Crystal record: MnFeSi8 (Cmmm)

MnFeSi8 was derived from CoSi4 (I4/mmm) by replacing Co by Fe, then replacing 50% of the Fe by Mn in an ordered pattern.

How was it computed?
Structure relaxed by r2SCAN in our DFT code. Relaxed separately: the hybrid HSE06 (our DFT code) and PBEsol (our DFT code).

Computing times, on virtual CPUs of a shared Intel Xeon server
Method | k-points | One run
r2SCAN (our DFT code) | 7×7×7 | 2.7 min on 2 CPUs
PBEsol (our DFT code) | 7×7×7 | 4.3 min on 1 CPU
v2-sregTM (VASP) | 7×7×7 | not given
r2SCAN (our DFT code, second run) | 7×7×7 | 1.7 min on 2 CPUs
HSE06 (our DFT code) | 7×7×7 | 3.8 min on 8 CPUs
HSE12 (our DFT code) | 7×7×7 | 4.2 min on 12 CPUs
PBEsol+DMFT (w2dynamics) | 8×6×8 | not given
One run is the wall time to compute the 10-atom cell from scratch, at fixed geometry with those k-points, plus any analysis of its bands, orbitals and charges, which differs between methods. DMFT's k-points and times are for primitive cells, which can have fewer atoms, and one run covers its bands and all the iterations of its loop.

r2SCAN tends to overstate a metal's moments. The formation energy's elemental references include antiferromagnetic fcc Mn. HSE06 tends to make a metal's bands too wide and its moments too large, so a GGA is often nearer to measurement. The density of states is a broadened average over interpolated bands, and can be 20% or more from the value at the Fermi level itself. The spins were started parallel, and another order may lie lower. The k-mesh alone can make changes of about 3% in the density of states, so its trend here is hardly resolved.

Where are the atoms?
The crystal is orthorhombic (Cmmm). Its primitive cell in fractional coordinates:
a, b, c = 5.302, 5.307, 5.755 Å; α, β, γ = 90°, 117.43°, 90°
Si 0.3846 0.2522 0.2657
Si 0.8811 0.7478 0.2657
Si 0.1189 0.2522 0.7343
Si 0.6154 0.7478 0.7343
Si 0.8811 0.2522 0.2657
Si 0.3846 0.7478 0.2657
Si 0.6154 0.2522 0.7343
Si 0.1189 0.7478 0.7343
Mn 0 0 0
Fe 0.5 0.5 0

What is known of its stability?
At 0 K, r2SCAN finds it unstable, with imaginary vibration at the zone centre (down to 75i cm⁻¹), though PBEsol finds no imaginary vibration at the zone centre.

What does the calculation predict?
Formation energy (eV/atom): r2SCAN gives −0.011, PBEsol gives −0.230
Spin moment per atom (μB): r2SCAN gives 0.16, HSE06 gives 0.23, PBEsol gives 0.04
Volume per atom (Å³): r2SCAN gives 14.37, PBEsol gives 14.12
Bulk modulus (GPa): PBEsol gives 150
Density of states within 0.4 eV of E_F (states/eV per atom): r2SCAN gives 0.33, HSE06 gives 0.20, PBEsol gives 0.45

It has no band gap in r2SCAN. It has none in HSE06 or HSE12 either. Dynamical mean-field theory (PBEsol+DMFT in w2dynamics; U = 6.6 eV and J = 0.82 eV on Fe d; U = 6 eV and J = 0.76 eV on Mn d) describes the paramagnet at 600 K. Such results depend on U and J. The paramagnet is a metal whose quasiparticles are damped, so its mass enhancement is rough. It has a mass enhancement of 1.5 and no large unscreened d moment.